Magnetic moments of CsRb3MnO4 (P-1)

The starting structure is that of Rb4SnO4 (P-1), with Sn replaced by Mn, and the Rb on one of its sites replaced by Cs.

VASP relaxed the atoms and the lattice in PBE+U, with PBE PAW potentials (O, Mn_pv, Rb_sv, Cs_sv), a 520 eV cutoff, Gaussian smearing of 0.05 eV, U = 3.9 eV on Mn d and 4×4×3 k-points along the computed cell's own vectors. r2SCAN was run once at that geometry, with no U, from the same starting spins. The spins are collinear and spin–orbit coupling is left out, so no moment has an orbital part. An atom's moment is the part within a sphere round it, so the atoms' moments needn't add up to the cell's. In a test, such moments on V to Ni lay typically 0.2 to 0.4 μB from measured ordered moments. In a test, a search of spin orders like the one below ended with antiparallel spins for three in four known antiferromagnets, and with parallel ones for seven in eight ferromagnets.

Computing times, on virtual CPUs of a shared Intel Xeon server
Method | k-points | Work | Runs | Total CPU time
PBE+U (VASP) | 4×4×3 | 1 cell of 18 atoms, relaxed | 8 | 4.8 h
r2SCAN (VASP) | 4×4×3 | 1 cell of 18 atoms, fixed geometry | 1 | 90 min
A total includes any relaxation, mostly from another method's geometry, and further runs for band edges, spin states, other properties or references, whose cells and meshes can differ.

The PBE+U formation energy is against the pure elements, each relaxed by the same method but with no U on Mn. It includes the fitted corrections of Wang et al. (2021) that the Materials Project uses: −0.687 eV for each O and −1.668 eV for each Mn. In a test on known compounds, such values lay typically 0.05 eV per atom from measured enthalpies, and over 0.18 in one case of ten. It doesn't show whether the crystal is stable against other compounds.

Property | Method and value
Net spin moment of the 18-atom cell | PBE+U gives 6.00 μB, r2SCAN gives 6.00 μB
Formation energy | PBE+U gives −1.648 eV/atom
Volume | PBE+U gives 22.55 Å³ per atom

In PBE+U the state given has parallel spins, and a gap at the computed k-points. Its spins started with sizes of 5 μB on Mn. The crystal was first relaxed from a start with parallel spins, and one other pattern of signs was then tried at that geometry. The first state is the one given. The other had antiparallel spins that cancel, and lay 1 meV per atom of Mn above it. So small a difference leaves the true order open. The relaxation kept the symmetry of the atoms and their starting spins. Any distortions of under 0.02 Å were then averaged out.

The crystal is triclinic (P-1). Its 18-atom cell in fractional coordinates:
a, b, c = 7.131, 6.75, 9.837 Å; α, β, γ = 72.45°, 81.74°, 64.06°
O 0.9403 0.8686 0.8568
O 0.0597 0.1314 0.1432
O 0.0487 0.2812 0.3767
O 0.9513 0.7188 0.6233
O 0.403 0.281 0.1684
O 0.597 0.719 0.8316
O 0.4433 0.853 0.3491
O 0.5567 0.147 0.6509
Mn 0.7579 0.8707 0.7411
Mn 0.2421 0.1293 0.2589
Rb 0.7316 0.2469 0.9671
Rb 0.2684 0.7531 0.0329
Rb 0.263 0.515 0.4347
Rb 0.737 0.485 0.5653
Rb 0.7529 0.0623 0.3709
Rb 0.2471 0.9377 0.6291
Cs 0.7795 0.6451 0.1414
Cs 0.2205 0.3549 0.8586

Spin moments in μB, in the same order of atoms:
PBE+U: −0.02 −0.02 −0.03 −0.03 −0.02 −0.02 −0.02 −0.02 2.96 2.96 0.00 0.00 0.00 0.00 0.00 0.00 0.00 0.00
r2SCAN: 0.03 0.03 0.02 0.02 0.03 0.03 0.03 0.03 2.70 2.70 0.00 0.00 0.00 0.00 0.00 0.00 0.00 0.00